Relaxed structures: La2SbBi

One point defect at a time was put into La2SbBi: Sb vacancy; Bi-on-Sb antisite; La vacancy. The perfect cell has 28 atoms. Its lattice was held, and the atoms relaxed.

A neutral Sb vacancy in La2SbBi (R-3m), 28-atom cell, relaxed in PBEsol (VASP):
{"group": "R-3", "cell": {"a": 12.164, "c": 22.523}, "sites": [["Bi", "3b", 0, 0, 0.5], ["Bi", "18f", 0.046, 0.8091, 0.1663], ["La", "6c", 0, 0, 0.2515], ["La", "18f", 0.0467, 0.8098, 0.4147], ["La", "18f", 0.0482, 0.8051, 0.917], ["Sb", "18f", 0.0491, 0.809, 0.6666]]}

A neutral Bi-on-Sb antisite in La2SbBi (R-3m), 28-atom cell, relaxed in PBEsol (VASP):
{"group": "R-3", "cell": {"a": 12.164, "c": 22.523}, "sites": [["Bi", "3a", 0, 0, 0], ["Bi", "3b", 0, 0, 0.5], ["Bi", "18f", 0.0485, 0.8106, 0.1664], ["La", "6c", 0, 0, 0.2516], ["La", "18f", 0.0472, 0.8094, 0.4151], ["La", "18f", 0.0486, 0.8078, 0.9177], ["Sb", "18f", 0.0471, 0.8094, 0.6666]]}

A neutral La vacancy in La2SbBi (R-3m), 28-atom cell, relaxed in PBEsol (VASP):
{"group": "R3", "cell": {"a": 12.164, "c": 22.523}, "sites": [["Bi", "3a", 0, 0, 0.9998], ["Bi", "9b", 0.0482, 0.8103, 0.6667], ["Bi", "9b", 0.1467, 0.432, 0.9992], ["La", "3a", 0, 0, 0.7519], ["La", "9b", 0.048, 0.8078, 0.9149], ["La", "9b", 0.0492, 0.8114, 0.4181], ["La", "9b", 0.1426, 0.4258, 0.2486], ["La", "9b", 0.1445, 0.4305, 0.7531], ["Sb", "3a", 0, 0, 0.5004], ["Sb", "9b", 0.0478, 0.8071, 0.1656], ["Sb", "9b", 0.1419, 0.4291, 0.5005]]}
